V2Zn9Al3 (P-3m1)

The starting structure is that of Mo2Zn9Ga3 (P-3m1), with Mo replaced by V, and Ga replaced by Al.

Method
VASP relaxed the atoms and the lattice in PBE, with PBE PAW potentials (Al, V_pv, Zn), a 520 eV cutoff, Gaussian smearing of 0.1 eV and 6×6×3 k-points along the computed cell's own vectors. The spins are collinear and spin–orbit coupling is left out, so no moment has an orbital part. An atom's moment is the part within a sphere round it, so the atoms' moments needn't add up to the cell's.

Computing times, on virtual CPUs of a shared Intel Xeon server
Method | k-points | Work | Runs | Total CPU time
PBE (VASP) | 6×6×3 | 1 cell of 14 atoms, relaxed | 6 | 5 h
A total includes any relaxation, mostly from another method's geometry, and further runs for band edges, spin states, other properties or references, whose cells and meshes can differ.

The PBE formation energy is against the pure elements, each relaxed by the same method, and has no fitted corrections. In a test on known compounds, such values lay typically 0.05 eV per atom from measured enthalpies, and over 0.18 in one case of ten. It doesn't show whether the crystal is stable against other compounds.

Structure
The crystal is trigonal (P-3m1). Its 14-atom cell in POSCAR format:
V2Zn9Al3
1.0
5.4765 0 0
-2.7383 4.7428 0
0 0 8.6648
Al V Zn
3 2 9
Direct
0 0.5 0.5
0.5 0.5 0.5
0.5 0 0.5
0.6667 0.3333 0.7395
0.3333 0.6667 0.2605
0 0.5 0
0.5 0.5 0
0.5 0 0
0.3196 0.1598 0.2461
0.8402 0.1598 0.2461
0.8402 0.6804 0.2461
0.6804 0.8402 0.7539
0.1598 0.8402 0.7539
0.1598 0.3196 0.7539

Spin moments in μB, in the same order of atoms:
PBE: 0.00 0.00 0.00 0.00 0.00 0.00 0.00 0.00 0.00 0.00 0.00 0.00 0.00 0.00

Results
Property | Method and value
Net spin moment of the 14-atom cell | PBE gives 0.00 μB
Formation energy | PBE gives −0.074 eV/atom
Volume | PBE gives 16.08 Å³ per atom

In PBE the state given has no atom with a moment of 0.1 μB or more, and no gap or one of under 0.1 eV. Its spins started with sizes of 2.5 μB on V. The crystal was first relaxed from a start with parallel spins, and two other patterns of signs were then tried at that geometry. Both ended with much the same moments as the first. An order that wasn't tried may lie lower. The relaxation kept the symmetry of the atoms and their starting spins. Any distortions of under 0.02 Å were then averaged out.